Relaxed structures: CsAgF3

The amount of Cl in CsAgF3 was varied, by putting it in place of one F atom (6-fold site) in cells of 40 and 10 atoms. In each cell the atoms and the lattice relaxed.

CsAgF3 (I4/mcm), relaxed in LDA (GPAW):
{"group": "I4/mcm", "cell": {"a": 6.13, "c": 8.591}, "sites": [["Ag", "4d", 0, 0.5, 0], ["Cs", "4a", 0, 0, 0.25], ["F", "4b", 0, 0.5, 0.25], ["F", "8h", 0.2413, 0.2587, 0]]}

CsAgF3 (I4/mcm), relaxed in PBE+D3 (CP2K):
{"group": "I4/mcm", "cell": {"a": 6.445, "c": 8.84}, "sites": [["Ag", "4d", 0, 0.5, 0], ["Cs", "4a", 0, 0, 0.25], ["F", "4b", 0, 0.5, 0.25], ["F", "8h", 0.2327, 0.2673, 0]]}

Cl substituting for F (6-fold site) in CsAgF3 (I4/mcm), 4.17% Cl, relaxed in PBE (VASP):
{"group": "I-4m2", "cell": {"a": 9.363, "c": 17.74}, "sites": [["Ag", "4e", 0, 0, 0.1246], ["Ag", "4e", 0, 0, 0.3752], ["Ag", "4f", 0, 0.5, 0.1157], ["Ag", "4f", 0, 0.5, 0.6272], ["Cl", "2c", 0, 0.5, 0.25], ["Cs", "8g", 0.2497, 0.2497, 0.5], ["Cs", "8h", 0.242, 0.258, 0.75], ["F", "2a", 0, 0, 0], ["F", "2b", 0, 0, 0.5], ["F", "2d", 0, 0.5, 0.75], ["F", "4e", 0, 0, 0.2496], ["F", "4f", 0, 0.5, 0.5054], ["F", "8i", 0, 0.2215, 0.3762], ["F", "8i", 0, 0.2231, 0.8746], ["F", "8i", 0, 0.2761, 0.627], ["F", "8i", 0, 0.2769, 0.1178]]}

Cl substituting for F (6-fold site) in CsAgF3 (I4/mcm), 4.17% Cl, relaxed in PBE+D3 (CP2K):
{"group": "I-4m2", "cell": {"a": 9.2, "c": 17.9}, "sites": [["Ag", "4e", 0, 0, 0.1244], ["Ag", "4e", 0, 0, 0.375], ["Ag", "4f", 0, 0.5, 0.1162], ["Ag", "4f", 0, 0.5, 0.6264], ["Cl", "2c", 0, 0.5, 0.25], ["Cs", "8g", 0.2494, 0.2494, 0.5], ["Cs", "8h", 0.2407, 0.2593, 0.75], ["F", "2a", 0, 0, 0], ["F", "2b", 0, 0, 0.5], ["F", "2d", 0, 0.5, 0.75], ["F", "4e", 0, 0, 0.2493], ["F", "4f", 0, 0.5, 0.5042], ["F", "8i", 0, 0.2276, 0.3758], ["F", "8i", 0, 0.2301, 0.8753], ["F", "8i", 0, 0.2691, 0.6256], ["F", "8i", 0, 0.27, 0.1198]]}

Cl substituting for F (6-fold site) in CsAgF3 (I4/mcm), 16.7% Cl, relaxed in PBE (VASP):
{"group": "I-42m", "cell": {"a": 6.853, "c": 9.159}, "sites": [["Ag", "4e", 0, 0, 0.2372], ["Cl", "2b", 0, 0, 0.5], ["Cs", "4c", 0, 0.5, 0], ["F", "2a", 0, 0, 0], ["F", "8i", 0.2134, 0.2134, 0.7603]]}

Cl substituting for F (6-fold site) in CsAgF3 (I4/mcm), 16.7% Cl, relaxed in LDA (GPAW):
{"group": "I-42m", "cell": {"a": 6.404, "c": 8.861}, "sites": [["Ag", "4e", 0, 0, 0.2374], ["Cl", "2b", 0, 0, 0.5], ["Cs", "4c", 0, 0.5, 0], ["F", "2a", 0, 0, 0], ["F", "8i", 0.225, 0.225, 0.758]]}

Cl substituting for F (6-fold site) in CsAgF3 (I4/mcm), 16.7% Cl, relaxed in SCAN (VASP):
{"group": "I-42m", "cell": {"a": 6.6, "c": 9.004}, "sites": [["Ag", "4e", 0, 0, 0.2374], ["Cl", "2b", 0, 0, 0.5], ["Cs", "4c", 0, 0.5, 0], ["F", "2a", 0, 0, 0], ["F", "8i", 0.2208, 0.2208, 0.7584]]}

Cl substituting for F (6-fold site) in CsAgF3 (I4/mcm), 16.7% Cl, relaxed in PBE+D3 (CP2K):
{"group": "I-42m", "cell": {"a": 6.826, "c": 9.151}, "sites": [["Ag", "4e", 0, 0, 0.2366], ["Cl", "2b", 0, 0, 0.5], ["Cs", "4c", 0, 0.5, 0], ["F", "2a", 0, 0, 0], ["F", "8i", 0.2153, 0.2153, 0.7591]]}
